Relaxed structures: BN

Films of BN with (11-20) faces were cut to different thicknesses. Each has the bulk's composition, and bare surfaces. The in-plane lattice was held at the bulk's, and all atoms relaxed.

The (11-20) surface of BN (P63mc), 8.9 Å film, relaxed in PBEsol (GPAW):
28
Lattice="4.2019 0 0 0 4.3997 0 0 0 20.6269" pbc="T T F"
N 3.599 0.684 6.539
N 1.498 3.716 6.539
B 2.2 0.573 6.71
B 0.099 3.826 6.71
N 1.562 1.481 7.737
B 4.195 1.473 7.72
B 2.094 2.927 7.72
N 3.663 2.919 7.737
N 3.675 0.738 9.045
N 1.574 3.661 9.045
B 2.105 0.729 9.051
B 0.004 3.67 9.051
N 1.572 1.468 10.313
B 4.2 1.464 10.313
B 2.099 2.935 10.313
N 3.673 2.932 10.313
B 2.105 0.729 11.576
N 3.675 0.738 11.582
B 0.004 3.67 11.576
N 1.574 3.661 11.582
N 1.562 1.481 12.89
B 4.195 1.473 12.907
B 2.094 2.927 12.907
N 3.663 2.919 12.89
B 2.2 0.573 13.917
B 0.099 3.826 13.917
N 3.599 0.684 14.088
N 1.498 3.716 14.088
